Crystal record: Na2Li2SeS3 (P3m1)

This crystal was built from NaLiS2 (P3m1; itself made from NaS by substitution) by replacing 25% of the S by Se in an ordered pattern.

Method
PBE: plane-wave DFT (Quantum ESPRESSO), gave the structure
G0W0@PBEsol: many-body GW (VASP), at the PBE geometry
PET-OMat-S: machine-learned potential, relaxed for itself

Computing times, on virtual CPUs of a shared server
Method | k-points | One run
PBE (Quantum ESPRESSO) | 7×7×3 | 3.5 min on 2 CPUs
SCAN (GPAW) | 7×7×3 | not given
G0W0@PBEsol (VASP) | 3×3×1 | not given
PET-OMat-S | n/a | under 1 s on 1 CPU
One run is the wall time to compute the 8-atom cell from scratch, at fixed geometry with those k-points, plus any analysis of its bands, orbitals and charges, which differs between methods.

A machine-learned potential finds that this structure, once disturbed, distorts and gains at least 7 meV per atom. The G0W0@PBEsol gap is rough, as its k-mesh is coarse. The formation energy's elemental references include the S8 molecule. In PBE, the valence edge lies off the points of symmetry and was only roughly located, which at times puts the hole mass 10% or more off.

Properties
Property | Method and value
Band gap (eV) | PBE gives 0.86, G0W0@PBEsol gives 2.11
Formation energy (eV/atom) | PBE gives −0.854, PET-OMat-S gives −0.860
Volume per atom (Å³) | PBE gives 20.52, PET-OMat-S gives 20.48
Harmonic-mean electron mass (m_e) | PBE gives 0.422
Harmonic-mean hole mass (m_e) | PBE gives 1.42

In PBE the gap is nearly direct; the valence edge is mainly S p and Se p; the conduction edge is mainly S p and Se p.

Stability
At 0 K, PET-OMat-S finds it unstable, with imaginary vibration at the zone centre (down to 42i cm⁻¹).

Structure
The crystal is trigonal (P3m1). Its primitive cell in extended XYZ format, in Å:
8
Lattice="4.3168 0 0 -2.1584 3.7385 0 0 0 10.1704" pbc="T T T"
Li 0 0 5.074
Li 2.158 1.246 7.662
Na 0 0 0.002
Na 0 2.492 2.622
Se 0 2.492 6.328
S 2.158 1.246 1.54
S 2.158 1.246 3.73
S 0 2.492 8.638